Relaxed structures: CrB2

In CrB2, every Cr atom was replaced by Fe or Nb. Each began in the structure of CrB2, and the atoms and the lattice relaxed within its symmetry.

CrB2 (P6/mmm), spin-polarized, relaxed in WC (GPAW):
{"group": "P6/mmm", "cell": {"a": 2.95, "c": 2.975}, "sites": [["B", "2d", "1/3", "2/3", 0.5], ["Cr", "1a", 0, 0, 0]]}

NbB2 (P6/mmm), held on the lattice of CrB2, relaxed in PBEsol (VASP):
{"group": "P6/mmm", "cell": {"a": 2.956, "c": 2.932}, "sites": [["B", "2d", "1/3", "2/3", 0.5], ["Nb", "1a", 0, 0, 0]]}

NbB2 (P6/mmm), held on the lattice of CrB2, relaxed in WC (GPAW):
{"group": "P6/mmm", "cell": {"a": 2.95, "c": 2.975}, "sites": [["B", "2d", "1/3", "2/3", 0.5], ["Nb", "1a", 0, 0, 0]]}
